Relaxed structures: TaNi3

In TaNi3, one Ta atom in 6 was replaced by V, Nb or Mo. All runs used one cell of 24 atoms, in which the atoms and the lattice relaxed.

TaNi3 (P63/mmc), relaxed in GAM (VASP):
{"group": "P6_3/mmc", "cell": {"a": 5.155, "c": 4.291}, "sites": [["Ni", "6h", 0.1629, 0.3258, 0.25], ["Ta", "2d", "1/3", "2/3", 0.75]]}

TaNi3 (P63/mmc), relaxed in r2SCAN+SOC (our DFT code):
{"group": "P6_3/mmc", "cell": {"a": 5.089, "c": 4.269}, "sites": [["Ni", "6h", 0.1629, 0.3257, 0.25], ["Ta", "2d", "1/3", "2/3", 0.75]]}

TaNi3 (P63/mmc), relaxed in HSEsol (our DFT code):
{"group": "P6_3/mmc", "cell": {"a": 5.022, "c": 4.255}, "sites": [["Ni", "6h", 0.1633, 0.3267, 0.25], ["Ta", "2d", "1/3", "2/3", 0.75]]}

V substituting for Ta in TaNi3 (P63/mmc), 1 in 6, relaxed in r2SCAN (our DFT code):
{"group": "R32", "cell": {"a": 8.775, "c": 12.745}, "sites": [["Ni", "9d", 0, 0.8283, 0], ["Ni", "9e", 0, 0.5052, 0.5], ["Ni", "18f", 0.0005, 0.8324, 0.3355], ["Ni", "18f", 0.004, 0.5058, 0.1665], ["Ta", "6c", 0, 0, 0.1673], ["Ta", "9d", 0, 0.3333, 0], ["V", "3b", 0, 0, 0.5]]}

V substituting for Ta in TaNi3 (P63/mmc), 1 in 6, relaxed in PBEsol (our DFT code):
{"group": "R32", "cell": {"a": 8.752, "c": 12.706}, "sites": [["Ni", "9d", 0, 0.8286, 0], ["Ni", "9e", 0, 0.505, 0.5], ["Ni", "18f", 0.0005, 0.8325, 0.3357], ["Ni", "18f", 0.0039, 0.5056, 0.1665], ["Ta", "6c", 0, 0, 0.1673], ["Ta", "9d", 0, 0.3333, 0], ["V", "3b", 0, 0, 0.5]]}

V substituting for Ta in TaNi3 (P63/mmc), 1 in 6, relaxed in GAM (VASP):
{"group": "R32", "cell": {"a": 8.891, "c": 12.813}, "sites": [["Ni", "9d", 0, 0.8286, 0], ["Ni", "9e", 0, 0.5052, 0.5], ["Ni", "18f", 0.0005, 0.8321, 0.3352], ["Ni", "18f", 0.0035, 0.5051, 0.1664], ["Ta", "6c", 0, 0, 0.1672], ["Ta", "9d", 0, 0.3329, 0], ["V", "3b", 0, 0, 0.5]]}

V substituting for Ta in TaNi3 (P63/mmc), 1 in 6, relaxed in r2SCAN+SOC (our DFT code):
{"group": "R32", "cell": {"a": 8.775, "c": 12.737}, "sites": [["Ni", "9d", 0, 0.5051, 0], ["Ni", "9e", 0, 0.8284, 0.5], ["Ni", "18f", 0.0006, 0.8324, 0.8355], ["Ni", "18f", 0.004, 0.5057, 0.6666], ["Ta", "6c", 0, 0, 0.3327], ["Ta", "9e", 0, 0.3333, 0.5], ["V", "3a", 0, 0, 0]]}

V substituting for Ta in TaNi3 (P63/mmc), 1 in 6, relaxed in HSE06 (our DFT code):
{"group": "R32", "cell": {"a": 8.734, "c": 12.816}, "sites": [["Ni", "9d", 0, 0.5043, 0], ["Ni", "9e", 0, 0.829, 0.5], ["Ni", "18f", 0.0004, 0.8329, 0.835], ["Ni", "18f", 0.004, 0.5051, 0.6668], ["Ta", "6c", 0, 0, 0.3324], ["Ta", "9e", 0, 0.3341, 0.5], ["V", "3a", 0, 0, 0]]}

V substituting for Ta in TaNi3 (P63/mmc), 1 in 6, relaxed in HSEsol (our DFT code):
{"group": "R32", "cell": {"a": 8.656, "c": 12.695}, "sites": [["Ni", "9d", 0, 0.5047, 0], ["Ni", "9e", 0, 0.8287, 0.5], ["Ni", "18f", 0.0005, 0.8328, 0.8353], ["Ni", "18f", 0.0041, 0.5053, 0.6668], ["Ta", "6c", 0, 0, 0.3324], ["Ta", "9e", 0, 0.334, 0.5], ["V", "3a", 0, 0, 0]]}

Nb substituting for Ta in TaNi3 (P63/mmc), 1 in 6, relaxed in r2SCAN (our DFT code):
{"group": "R32", "cell": {"a": 8.816, "c": 12.822}, "sites": [["Nb", "3b", 0, 0, 0.5], ["Ni", "9d", 0, 0.8294, 0], ["Ni", "9e", 0, 0.5039, 0.5], ["Ni", "18f", 0, 0.5039, 0.1668], ["Ni", "18f", 0, 0.8294, 0.6672], ["Ta", "6c", 0, 0, 0.1667], ["Ta", "9d", 0, 0.3336, 0]]}

Nb substituting for Ta in TaNi3 (P63/mmc), 1 in 6, relaxed in PBEsol (our DFT code):
{"group": "R32", "cell": {"a": 8.791, "c": 12.782}, "sites": [["Nb", "3a", 0, 0, 0], ["Ni", "9d", 0, 0.5038, 0], ["Ni", "9e", 0, 0.8296, 0.5], ["Ni", "18f", 0, 0.8296, 0.167], ["Ni", "18f", 0.0001, 0.5038, 0.6668], ["Ta", "6c", 0, 0, 0.3333], ["Ta", "9e", 0, 0.3336, 0.5]]}

Nb substituting for Ta in TaNi3 (P63/mmc), 1 in 6, relaxed in GAM (VASP):
{"group": "R32", "cell": {"a": 8.931, "c": 12.881}, "sites": [["Nb", "3b", 0, 0, 0.5], ["Ni", "9d", 0, 0.8295, 0], ["Ni", "9e", 0, 0.5038, 0.5], ["Ni", "18f", 0, 0.5038, 0.1668], ["Ni", "18f", 0, 0.8295, 0.6671], ["Ta", "6c", 0, 0, 0.1667], ["Ta", "9d", 0, 0.3335, 0]]}

Nb substituting for Ta in TaNi3 (P63/mmc), 1 in 6, relaxed in r2SCAN+SOC (our DFT code):
{"group": "R32", "cell": {"a": 8.816, "c": 12.812}, "sites": [["Nb", "3b", 0, 0, 0.5], ["Ni", "9d", 0, 0.8295, 0], ["Ni", "9e", 0, 0.5038, 0.5], ["Ni", "18f", 0, 0.5039, 0.8332], ["Ni", "18f", 0, 0.8294, 0.6672], ["Ta", "6c", 0, 0, 0.1667], ["Ta", "9d", 0, 0.3337, 0]]}

Nb substituting for Ta in TaNi3 (P63/mmc), 1 in 6, relaxed in HSE06 (our DFT code):
{"group": "R32", "cell": {"a": 8.774, "c": 12.888}, "sites": [["Nb", "3a", 0, 0, 0], ["Ni", "9d", 0, 0.5031, 0], ["Ni", "9e", 0, 0.8302, 0.5], ["Ni", "18f", 0, 0.8303, 0.1671], ["Ni", "18f", 0.0002, 0.5033, 0.6669], ["Ta", "6c", 0, 0, 0.3332], ["Ta", "9e", 0, 0.3338, 0.5]]}

Nb substituting for Ta in TaNi3 (P63/mmc), 1 in 6, relaxed in HSEsol (our DFT code):
{"group": "R32", "cell": {"a": 8.696, "c": 12.769}, "sites": [["Nb", "3b", 0, 0, 0.5], ["Ni", "9d", 0, 0.8299, 0], ["Ni", "9e", 0, 0.5034, 0.5], ["Ni", "18f", 0, 0.8301, 0.6671], ["Ni", "18f", 0.0003, 0.5035, 0.1668], ["Ta", "6c", 0, 0, 0.1667], ["Ta", "9d", 0, 0.3338, 0]]}

Mo substituting for Ta in TaNi3 (P63/mmc), 1 in 6, relaxed in r2SCAN (our DFT code):
{"group": "R32", "cell": {"a": 8.789, "c": 12.823}, "sites": [["Mo", "3a", 0, 0, 0], ["Ni", "9d", 0, 0.5046, 0], ["Ni", "9e", 0, 0.8289, 0.5], ["Ni", "18f", 0.0004, 0.8321, 0.8339], ["Ni", "18f", 0.0026, 0.5048, 0.6666], ["Ta", "6c", 0, 0, 0.3336], ["Ta", "9e", 0, 0.3331, 0.5]]}

Mo substituting for Ta in TaNi3 (P63/mmc), 1 in 6, relaxed in PBEsol (our DFT code):
{"group": "R32", "cell": {"a": 8.766, "c": 12.779}, "sites": [["Mo", "3b", 0, 0, 0.5], ["Ni", "9d", 0, 0.8291, 0], ["Ni", "9e", 0, 0.5044, 0.5], ["Ni", "18f", 0.0004, 0.8322, 0.3341], ["Ni", "18f", 0.0025, 0.5046, 0.1665], ["Ta", "6c", 0, 0, 0.1664], ["Ta", "9d", 0, 0.3331, 0]]}

Mo substituting for Ta in TaNi3 (P63/mmc), 1 in 6, relaxed in GAM (VASP):
{"group": "R32", "cell": {"a": 8.907, "c": 12.87}, "sites": [["Mo", "3b", 0, 0, 0.5], ["Ni", "9d", 0, 0.8289, 0], ["Ni", "9e", 0, 0.5043, 0.5], ["Ni", "18f", 0.0003, 0.8318, 0.3338], ["Ni", "18f", 0.0023, 0.5045, 0.1666], ["Ta", "6c", 0, 0, 0.1664], ["Ta", "9d", 0, 0.3333, 0]]}

Mo substituting for Ta in TaNi3 (P63/mmc), 1 in 6, relaxed in r2SCAN+SOC (our DFT code):
{"group": "R32", "cell": {"a": 8.788, "c": 12.817}, "sites": [["Mo", "3a", 0, 0, 0], ["Ni", "9d", 0, 0.5044, 0], ["Ni", "9e", 0, 0.829, 0.5], ["Ni", "18f", 0.0004, 0.8321, 0.8339], ["Ni", "18f", 0.0025, 0.5047, 0.6666], ["Ta", "6c", 0, 0, 0.3336], ["Ta", "9e", 0, 0.3332, 0.5]]}

Mo substituting for Ta in TaNi3 (P63/mmc), 1 in 6, relaxed in HSE06 (our DFT code):
{"group": "R32", "cell": {"a": 8.746, "c": 12.892}, "sites": [["Mo", "3b", 0, 0, 0.5], ["Ni", "9d", 0, 0.8303, 0], ["Ni", "9e", 0, 0.5037, 0.5], ["Ni", "18f", 0.0003, 0.8326, 0.334], ["Ni", "18f", 0.0027, 0.5041, 0.1664], ["Ta", "6c", 0, 0, 0.1667], ["Ta", "9d", 0, 0.3332, 0]]}

Mo substituting for Ta in TaNi3 (P63/mmc), 1 in 6, relaxed in HSEsol (our DFT code):
{"group": "R32", "cell": {"a": 8.669, "c": 12.77}, "sites": [["Mo", "3a", 0, 0, 0], ["Ni", "9d", 0, 0.5041, 0], ["Ni", "9e", 0, 0.83, 0.5], ["Ni", "18f", 0.0003, 0.8323, 0.834], ["Ni", "18f", 0.0027, 0.5043, 0.6664], ["Ta", "6c", 0, 0, 0.3333], ["Ta", "9e", 0, 0.3332, 0.5]]}
